Magnetic moments of Dy2FeSn3 (P63/mmc)

The starting structure is that of Eu2IrGa3 (P63/mmc), with Eu replaced by Dy, Ir replaced by Fe, and Ga replaced by Sn.

Method
VASP relaxed the atoms and the lattice in PBE, with PBE PAW potentials (Fe_pv, Sn_d, Dy_3), a 520 eV cutoff, Gaussian smearing of 0.1 eV and 5×5×3 k-points along the computed cell's own vectors. The spins are collinear and spin–orbit coupling is left out, so no moment has an orbital part. An atom's moment is the part within a sphere round it, so the atoms' moments needn't add up to the cell's. In a test, such moments on V to Ni lay typically 0.2 to 0.4 μB from measured ordered moments. In a test, a search of spin orders like the one below ended with antiparallel spins for three in four known antiferromagnets, and with parallel ones for seven in eight ferromagnets.

Computing times, on virtual CPUs of a shared server
Method | k-points | Work | Runs | Total CPU time
PBE (VASP) | 5×5×3 | 1 cell of 12 atoms, relaxed | 6 | 5.3 h
A total includes any relaxation, mostly from another method's geometry, and further runs for band edges, spin states, other properties or references, whose cells and meshes can differ.

The 4f electrons of Dy are frozen in the core, as in Dy³⁺, so no computed moment includes theirs. By Hund's rules the free ion has 10 μB, from spin and orbit together, and a crystal's field can lower that. The PBE formation energy is against the pure elements, each relaxed by the same method, and has no fitted corrections. In a test on known compounds, such values lay typically 0.05 eV per atom from measured enthalpies, and over 0.18 in one case of ten. It doesn't show whether the crystal is stable against other compounds.

Results
Net spin moment of the 12-atom cell, without the 4f electrons of Dy: PBE gives 3.81 μB
Formation energy: PBE gives −0.323 eV/atom
Volume: PBE gives 23.16 Å³ per atom

In PBE the state given has parallel spins, and no gap or one of under 0.1 eV. Its spins started with sizes of 3 μB on Fe. The crystal was first relaxed from a start with parallel spins, and two other patterns of signs were then tried at that geometry. The first state is the one given. The nearest other had antiparallel spins that cancel, and lay 6 meV per atom of Fe above it. So small a difference leaves the true order open. The relaxation kept the symmetry of the atoms and their starting spins. Any distortions of under 0.02 Å were then averaged out.

Structure
The crystal is hexagonal, P63/mmc (No. 194), with a = 6.045 Å, c = 8.783 Å. These and the sites are of the conventional cell, and the computed one has 12 atoms.

Element | Site | Position | Spin moment in PBE, without the 4f electrons of Dy (μB)
Fe | 2a | 0, 0, 0 | 2.15
Sn | 6h | 0.3308, 0.1654, 1/4 | −0.01
Dy | 4f | 1/3, 2/3, 0.0573 | −0.07